Relaxed structures: Ga5As4Sb

In Ga5As4Sb, every Sb atom was replaced by P or Bi. Each began in the structure of Ga5As4Sb, and the atoms and the lattice relaxed within its symmetry.

Ga5As4Sb (Imm2), relaxed in MS-B86bl (VASP):
{"group": "Imm2", "cell": {"a": 4.109, "b": 20.52, "c": 5.787}, "sites": [["As", "4d", 0, 0.1036, 0.2504], ["As", "4d", 0, 0.2971, 0.2492], ["Ga", "2a", 0, 0, 0.0303], ["Ga", "4d", 0, 0.2005, 0.9926], ["Ga", "4d", 0, 0.3931, 0.9921], ["Sb", "2b", 0, 0.5, 0.2511]]}

Ga5As4P (Imm2), relaxed in MS-B86bl (VASP):
{"group": "Imm2", "cell": {"a": 4.01, "b": 20.025, "c": 5.659}, "sites": [["As", "4d", 0, 0.0987, 0.7504], ["As", "4d", 0, 0.3016, 0.7478], ["Ga", "2a", 0, 0, 0.0138], ["Ga", "4d", 0, 0.2006, 0.9964], ["Ga", "4d", 0, 0.4031, 0.998], ["P", "2b", 0, 0.5, 0.7508]]}

Ga5As4Bi (Imm2), relaxed in PBEsol (our DFT code):
{"group": "Imm2", "cell": {"a": 4.096, "b": 20.487, "c": 5.78}, "sites": [["As", "4d", 0, 0.1042, 0.251], ["As", "4d", 0, 0.2956, 0.2492], ["Bi", "2b", 0, 0.5, 0.2482], ["Ga", "2a", 0, 0, 0.0395], ["Ga", "4d", 0, 0.1996, 0.9908], ["Ga", "4d", 0, 0.3902, 0.9902]]}

Ga5As4Bi (Imm2), relaxed in MS-B86bl (VASP):
{"group": "Imm2", "cell": {"a": 4.133, "b": 20.682, "c": 5.828}, "sites": [["As", "4d", 0, 0.1044, 0.7506], ["As", "4d", 0, 0.2964, 0.7485], ["Bi", "2b", 0, 0.5, 0.7545], ["Ga", "2a", 0, 0, 0.9657], ["Ga", "4d", 0, 0.2012, 0.0057], ["Ga", "4d", 0, 0.3905, 0.01]]}
